Relaxed structures: MgGa2SnN4

In MgGa2SnN4, every Sn atom was replaced by Si or Ge. Each began in the structure of MgGa2SnN4, and the atoms and the lattice relaxed within its symmetry.

MgGa2SnN4 (Pmm2), relaxed in LDA (SIESTA):
{"group": "Pmm2", "cell": {"a": 3.279, "b": 6.566, "c": 4.649}, "sites": [["Ga", "2h", 0.5, 0.2341, 0.4995], ["Mg", "1a", 0, 0, 0.9913], ["N", "1c", 0.5, 0, 0.7344], ["N", "1d", 0.5, 0.5, 0.7295], ["N", "2g", 0, 0.2483, 0.2683], ["Sn", "1b", 0, 0.5, 0.0091]]}

MgGa2SiN4 (Pmm2), relaxed in r2SCAN (VASP):
{"group": "Pmm2", "cell": {"a": 3.119, "b": 6.444, "c": 4.408}, "sites": [["Ga", "2h", 0.5, 0.2497, 0.4994], ["Mg", "1a", 0, 0, 0.9956], ["N", "1c", 0.5, 0, 0.7144], ["N", "1d", 0.5, 0.5, 0.7936], ["N", "2g", 0, 0.2798, 0.2391], ["Si", "1b", 0, 0.5, 0.0194]]}

MgGa2SiN4 (Pmm2), relaxed in PBEsol (VASP):
{"group": "Pmm2", "cell": {"a": 3.119, "b": 6.446, "c": 4.406}, "sites": [["Ga", "2h", 0.5, 0.2497, 0.4994], ["Mg", "1a", 0, 0, 0.9961], ["N", "1c", 0.5, 0, 0.7131], ["N", "1d", 0.5, 0.5, 0.7926], ["N", "2g", 0, 0.2794, 0.2403], ["Si", "1b", 0, 0.5, 0.0189]]}

MgGa2SiN4 (Pmm2), relaxed in LDA (SIESTA):
{"group": "Pmm2", "cell": {"a": 3.101, "b": 6.415, "c": 4.377}, "sites": [["Ga", "2h", 0.5, 0.2502, 0.4998], ["Mg", "1a", 0, 0, 0.9977], ["N", "1c", 0.5, 0, 0.7137], ["N", "1d", 0.5, 0.5, 0.7916], ["N", "2g", 0, 0.2792, 0.2398], ["Si", "1b", 0, 0.5, 0.0179]]}

MgGa2GeN4 (Pmm2), relaxed in r2SCAN (VASP):
{"group": "Pmm2", "cell": {"a": 3.187, "b": 6.484, "c": 4.512}, "sites": [["Ga", "2h", 0.5, 0.2447, 0.4996], ["Ge", "1b", 0, 0.5, 0.0164], ["Mg", "1a", 0, 0, 0.9915], ["N", "1c", 0.5, 0, 0.7215], ["N", "1d", 0.5, 0.5, 0.7707], ["N", "2g", 0, 0.268, 0.2503]]}

MgGa2GeN4 (Pmm2), relaxed in LDA (SIESTA):
{"group": "Pmm2", "cell": {"a": 3.171, "b": 6.453, "c": 4.49}, "sites": [["Ga", "2h", 0.5, 0.2448, 0.4997], ["Ge", "1b", 0, 0.5, 0.0156], ["Mg", "1a", 0, 0, 0.9927], ["N", "1c", 0.5, 0, 0.7212], ["N", "1d", 0.5, 0.5, 0.7674], ["N", "2g", 0, 0.267, 0.2518]]}

MgGa2GeN4 (Pmm2), held on the lattice of MgGa2SnN4, relaxed in r2SCAN (VASP):
{"group": "Pmm2", "cell": {"a": 3.291, "b": 6.598, "c": 4.669}, "sites": [["Ga", "2h", 0.5, 0.2447, 0.4982], ["Ge", "1b", 0, 0.5, 0.0213], ["Mg", "1a", 0, 0, 0.9836], ["N", "1c", 0.5, 0, 0.7171], ["N", "1d", 0.5, 0.5, 0.7764], ["N", "2g", 0, 0.2685, 0.2526]]}

MgGa2GeN4 (Pmm2), held on the lattice of MgGa2SnN4, relaxed in PBEsol (VASP):
{"group": "Pmm2", "cell": {"a": 3.29, "b": 6.594, "c": 4.664}, "sites": [["Ga", "2h", 0.5, 0.2449, 0.4982], ["Ge", "1b", 0, 0.5, 0.0212], ["Mg", "1a", 0, 0, 0.9839], ["N", "1c", 0.5, 0, 0.7157], ["N", "1d", 0.5, 0.5, 0.7759], ["N", "2g", 0, 0.2685, 0.2534]]}

MgGa2GeN4 (Pmm2), held on the lattice of MgGa2SnN4, relaxed in LDA (SIESTA):
{"group": "Pmm2", "cell": {"a": 3.278, "b": 6.561, "c": 4.651}, "sites": [["Ga", "2h", 0.5, 0.245, 0.4983], ["Ge", "1b", 0, 0.5, 0.0204], ["Mg", "1a", 0, 0, 0.9849], ["N", "1c", 0.5, 0, 0.7168], ["N", "1d", 0.5, 0.5, 0.7728], ["N", "2g", 0, 0.2672, 0.2543]]}
